KAlSeTe (P21)

This crystal was built from AgAlSTe (I212121) by replacing Ag by K, then replacing S by Se, then rearranging the Se and Te atoms into a pattern of space group P21.

Structure relaxed by r2SCAN in the program VASP. Relaxed separately: the hybrid HSE06 (VASP) and PBEsol (VASP).

Computing times, on virtual CPUs of a shared Intel Xeon server
Method | k-points | One run
r2SCAN (VASP) | 4×3×3 | not given
r2SCAN (GPAW) | 4×3×3 | 3.3 min on 8 CPUs
PBEsol (VASP) | 4×3×3 | not given
LAK (VASP) | 4×3×3 | not given
TASK (GPAW) | 4×3×3 | 3.8 min on 8 CPUs
HSE06 (VASP) | 2×2×2 | not given
DSH (VASP) | 2×2×2 | not given
One run is the wall time to compute the 16-atom cell from scratch, at fixed geometry with those k-points, plus any analysis of its bands, orbitals and charges, which differs between methods. One run of DSH (VASP) leaves out the run for its permittivity. Semilocal runs correct the energies, forces and stresses of HSE06 (VASP) for a coarse k-mesh, and a single run's time leaves them out.

An atom moved by 0.8 Å as the cell relaxed, so its bonds may not be those that it was built with. Spin-orbit coupling is left out of the properties listed below, though the crystal holds Te. The HSE06 k-mesh is coarse, which can put its gap about 0.05 eV off.

{"space_group": "P21 (No. 4)", "abc_angstrom": [7.461, 7.379, 9.392], "angles": [90, 93.33, 90], "sites": [["Al", "2a", 0.5289, 0.252, 0.6139], ["Al", "2a", 0.0136, 0.231, 0.8599], ["Se", "2a", 0.1979, 0.596, 0.3092], ["Te", "2a", 0.3008, 0.4049, 0.7804], ["K", "2a", 0.0123, 0.725, 0.62], ["K", "2a", 0.4646, 0.3118, 0.1578], ["Se", "2a", 0.3513, 0.0021, 0.5161], ["Te", "2a", 0.1706, 0.9773, 0.0149]]}

Band gap (eV): r2SCAN gives 3.02, HSE06 gives 3.34, PBEsol gives 2.39
Formation energy (eV/atom): r2SCAN gives −1.115, HSE06 gives −1.077, PBEsol gives −0.898
Volume per atom (Å³): r2SCAN gives 32.26, HSE06 gives 32.62, PBEsol gives 31.38
Harmonic-mean electron mass (m_e): r2SCAN gives 0.297, PBEsol gives 0.259

In r2SCAN the gap is indirect; the valence edge is mainly Te p. TASK in the program GPAW disagrees on the band gap, giving 4.32 eV.

At 0 K, the machine-learned potential PET-OMat-S finds no imaginary vibration in a supercell of 64 atoms.